Relaxed structures: WIr2Rh

In WIr2Rh, one Ir atom in 16 (site 2 of 3) was replaced by Co, Ag or Au. All runs used one cell of 32 atoms, in which the atoms and the lattice relaxed.

WIr2Rh (Amm2), relaxed in r2SCAN:
{"group": "Amm2", "cell": {"a": 4.38, "b": 5.489, "c": 9.522}, "sites": [["Ir", "2a", 0, 0, 0.5013], ["Ir", "2b", 0.5, 0, 0.8343], ["Ir", "4e", 0.5, 0.2491, 0.5854], ["Rh", "4d", 0, 0.2487, 0.2505], ["W", "2a", 0, 0, 0.9996], ["W", "2b", 0.5, 0, 0.3344]]}

WIr2Rh (Amm2), relaxed in PBEsol:
{"group": "Amm2", "cell": {"a": 4.366, "b": 5.468, "c": 9.483}, "sites": [["Ir", "2a", 0, 0, 0.5013], ["Ir", "2b", 0.5, 0, 0.834], ["Ir", "4e", 0.5, 0.249, 0.5854], ["Rh", "4d", 0, 0.2489, 0.2505], ["W", "2a", 0, 0, 0.9998], ["W", "2b", 0.5, 0, 0.3343]]}

Co substituting for Ir (site 2 of 3) in WIr2Rh (Amm2), 1 in 16, relaxed in r2SCAN:
{"group": "Cmm2", "cell": {"a": 8.743, "b": 10.949, "c": 9.492}, "sites": [["Co", "2b", 0, 0.5, 0.8359], ["Ir", "2a", 0, 0, 0.8338], ["Ir", "4c", 0.25, 0.25, 0.0009], ["Ir", "4d", 0.2485, 0.5, 0.5022], ["Ir", "4e", 0, 0.1243, 0.5851], ["Ir", "4e", 0, 0.1252, 0.0848], ["Ir", "4e", 0, 0.2502, 0.3343], ["Ir", "4e", 0, 0.3753, 0.0824], ["Ir", "4e", 0, 0.3762, 0.5874], ["Rh", "8f", 0.2478, 0.3758, 0.7522], ["Rh", "8f", 0.2498, 0.3756, 0.2502], ["W", "2a", 0, 0, 0.3345], ["W", "2b", 0, 0.5, 0.3341], ["W", "4c", 0.25, 0.25, 0.5001], ["W", "4d", 0.2482, 0.5, 0.997], ["W", "4e", 0, 0.2525, 0.8339]]}

Co substituting for Ir (site 2 of 3) in WIr2Rh (Amm2), 1 in 16, relaxed in PBEsol:
{"group": "Cmm2", "cell": {"a": 8.713, "b": 10.908, "c": 9.455}, "sites": [["Co", "2b", 0, 0.5, 0.8357], ["Ir", "2a", 0, 0, 0.8336], ["Ir", "4c", 0.25, 0.25, 0.001], ["Ir", "4d", 0.2487, 0.5, 0.5023], ["Ir", "4e", 0, 0.1243, 0.5852], ["Ir", "4e", 0, 0.1253, 0.0848], ["Ir", "4e", 0, 0.2502, 0.334], ["Ir", "4e", 0, 0.3752, 0.0828], ["Ir", "4e", 0, 0.3763, 0.5873], ["Rh", "8f", 0.248, 0.3758, 0.7521], ["Rh", "8f", 0.2499, 0.3755, 0.2503], ["W", "2a", 0, 0, 0.3343], ["W", "2b", 0, 0.5, 0.334], ["W", "4c", 0.25, 0.25, 0.5003], ["W", "4d", 0.248, 0.5, 0.9972], ["W", "4e", 0, 0.2524, 0.8337]]}

Ag substituting for Ir (site 2 of 3) in WIr2Rh (Amm2), 1 in 16, relaxed in r2SCAN:
{"group": "Cmm2", "cell": {"a": 8.785, "b": 11.007, "c": 9.518}, "sites": [["Ag", "2b", 0, 0.5, 0.8337], ["Ir", "2a", 0, 0, 0.8336], ["Ir", "4c", 0.25, 0.25, 0.0006], ["Ir", "4d", 0.2467, 0.5, 0.503], ["Ir", "4e", 0, 0.1229, 0.5816], ["Ir", "4e", 0, 0.1262, 0.0856], ["Ir", "4e", 0, 0.2493, 0.3342], ["Ir", "4e", 0, 0.3729, 0.086], ["Ir", "4e", 0, 0.373, 0.5829], ["Rh", "8f", 0.2467, 0.1268, 0.7519], ["Rh", "8f", 0.25, 0.3756, 0.2506], ["W", "2a", 0, 0, 0.3346], ["W", "2b", 0, 0.5, 0.3329], ["W", "4c", 0.25, 0.25, 0.5003], ["W", "4d", 0.2454, 0, 0.0032], ["W", "4e", 0, 0.2472, 0.8327]]}

Ag substituting for Ir (site 2 of 3) in WIr2Rh (Amm2), 1 in 16, relaxed in PBEsol:
{"group": "Cmm2", "cell": {"a": 8.753, "b": 10.964, "c": 9.479}, "sites": [["Ag", "2b", 0, 0.5, 0.8338], ["Ir", "2a", 0, 0, 0.8333], ["Ir", "4c", 0.25, 0.25, 0.0008], ["Ir", "4d", 0.2472, 0.5, 0.503], ["Ir", "4e", 0, 0.1232, 0.5821], ["Ir", "4e", 0, 0.1262, 0.0855], ["Ir", "4e", 0, 0.2495, 0.3339], ["Ir", "4e", 0, 0.373, 0.0861], ["Ir", "4e", 0, 0.3733, 0.583], ["Rh", "8f", 0.2469, 0.1267, 0.7517], ["Rh", "8f", 0.2499, 0.1246, 0.2507], ["W", "2a", 0, 0, 0.3344], ["W", "2b", 0, 0.5, 0.333], ["W", "4c", 0.25, 0.25, 0.5003], ["W", "4d", 0.2458, 0, 0.0028], ["W", "4e", 0, 0.2475, 0.8327]]}

Au substituting for Ir (site 2 of 3) in WIr2Rh (Amm2), 1 in 16, relaxed in r2SCAN:
{"group": "Cmm2", "cell": {"a": 8.789, "b": 11.01, "c": 9.521}, "sites": [["Au", "2b", 0, 0.5, 0.8352], ["Ir", "2a", 0, 0, 0.8339], ["Ir", "4c", 0.25, 0.25, 0.0009], ["Ir", "4d", 0.2475, 0.5, 0.5024], ["Ir", "4e", 0, 0.1231, 0.582], ["Ir", "4e", 0, 0.1261, 0.0856], ["Ir", "4e", 0, 0.2498, 0.3343], ["Ir", "4e", 0, 0.3728, 0.0867], ["Ir", "4e", 0, 0.3733, 0.5829], ["Rh", "8f", 0.2463, 0.1271, 0.751], ["Rh", "8f", 0.2498, 0.1244, 0.2506], ["W", "2a", 0, 0, 0.3345], ["W", "2b", 0, 0.5, 0.3331], ["W", "4c", 0.25, 0.25, 0.5], ["W", "4d", 0.2453, 0, 0.0033], ["W", "4e", 0, 0.2472, 0.8327]]}

Au substituting for Ir (site 2 of 3) in WIr2Rh (Amm2), 1 in 16, relaxed in PBEsol:
{"group": "Cmm2", "cell": {"a": 8.757, "b": 10.968, "c": 9.483}, "sites": [["Au", "2b", 0, 0.5, 0.835], ["Ir", "2a", 0, 0, 0.8336], ["Ir", "4c", 0.25, 0.25, 0.0011], ["Ir", "4d", 0.2479, 0.5, 0.5025], ["Ir", "4e", 0, 0.1233, 0.5824], ["Ir", "4e", 0, 0.1261, 0.0855], ["Ir", "4e", 0, 0.2499, 0.334], ["Ir", "4e", 0, 0.3729, 0.0868], ["Ir", "4e", 0, 0.3735, 0.5829], ["Rh", "8f", 0.2466, 0.127, 0.751], ["Rh", "8f", 0.2497, 0.1245, 0.2507], ["W", "2a", 0, 0, 0.3343], ["W", "2b", 0, 0.5, 0.3331], ["W", "4c", 0.25, 0.25, 0.5], ["W", "4d", 0.2456, 0, 0.003], ["W", "4e", 0, 0.2474, 0.8328]]}
